Relaxed structures: Sc2As

Films of Sc2As were cut with (001), (100) or (101) faces. Each has the bulk's composition, and bare surfaces. The in-plane lattice was held at the bulk's, and all atoms relaxed.

The (100) surface of Sc2As (P4/nmm), 11.8 Å film, relaxed in r2SCAN:
18
Lattice="3.9878 0 0 0 7.4725 0 0 0 22.8528" pbc="T T F"
Sc 1.994 0.214 6.14
As 0 2.105 6.541
Sc 0 4.798 6.623
Sc 0 0.014 8.35
As 1.994 5.432 8.404
Sc 1.994 2.632 8.469
Sc 1.994 0.015 10.434
Sc 0 4.846 10.421
As 0 2.062 10.455
Sc 1.994 2.626 12.432
As 1.994 5.41 12.398
Sc 0 7.457 12.419
As 0 2.04 14.449
Sc 0 4.84 14.384
Sc 1.994 7.458 14.503
Sc 1.994 2.674 16.23
As 1.994 5.367 16.312
Sc 0 7.259 16.713

The (100) surface of Sc2As (P4/nmm), 11.8 Å film, relaxed in PBEsol:
18
Lattice="3.9411 0 0 0 7.4217 0 0 0 22.8528" pbc="T T F"
Sc 1.971 0.201 6.205
As 0 2.071 6.601
Sc 0 4.745 6.693
Sc 0 0.008 8.391
As 1.971 5.414 8.437
Sc 1.971 2.624 8.507
Sc 1.971 0.017 10.45
Sc 0 4.81 10.428
As 0 2.041 10.465
Sc 1.971 2.612 12.425
As 1.971 5.381 12.387
Sc 0 7.405 12.403
Sc 0 4.798 14.346
As 0 2.007 14.416
Sc 1.971 7.414 14.462
Sc 1.971 2.676 16.16
As 1.971 5.351 16.252
Sc 0 7.221 16.648

The (101) surface of Sc2As (P4/nmm), 13.9 Å film, relaxed in r2SCAN:
24
Lattice="8.4699 0 0 0 3.9878 0 0 0 26.1956" pbc="T T F"
Sc 6.704 0 6.72
Sc 1.424 0 6.87
As 3.898 0 7.742
As 8.383 1.994 7.819
Sc 5.585 1.994 8.598
Sc 2.365 1.994 9.303
Sc 8.054 0 9.861
Sc 4.771 0 10.443
As 1.974 0 11.298
As 6.591 1.994 11.382
Sc 3.812 1.994 12.208
Sc 0.548 1.994 12.73
Sc 6.145 0 13.465
Sc 2.881 0 13.988
As 0.102 0 14.814
As 4.719 1.994 14.897
Sc 1.922 1.994 15.752
Sc 7.109 1.994 16.335
Sc 4.328 0 16.893
Sc 1.108 0 17.598
As 6.78 0 18.376
As 2.795 1.994 18.454
Sc 5.269 1.994 19.326
Sc 8.459 1.994 19.475

The (101) surface of Sc2As (P4/nmm), 13.9 Å film, relaxed in PBEsol:
24
Lattice="8.4032 0 0 0 3.9411 0 0 0 26.1956" pbc="T T F"
Sc 6.648 0 6.798
Sc 1.395 0 6.923
As 3.857 0 7.786
As 8.302 1.971 7.915
Sc 5.541 1.971 8.656
Sc 2.341 1.971 9.336
Sc 7.973 0 9.917
Sc 4.718 0 10.464
As 1.956 0 11.315
As 6.521 1.971 11.399
Sc 3.78 1.971 12.215
Sc 0.531 1.971 12.741
Sc 6.109 0 13.455
Sc 2.861 0 13.981
As 0.119 0 14.797
As 4.684 1.971 14.881
Sc 1.922 1.971 15.731
Sc 7.071 1.971 16.279
Sc 4.299 0 16.86
Sc 1.1 0 17.539
As 6.741 0 18.281
As 2.783 1.971 18.41
Sc 5.245 1.971 19.272
Sc 8.396 1.971 19.398
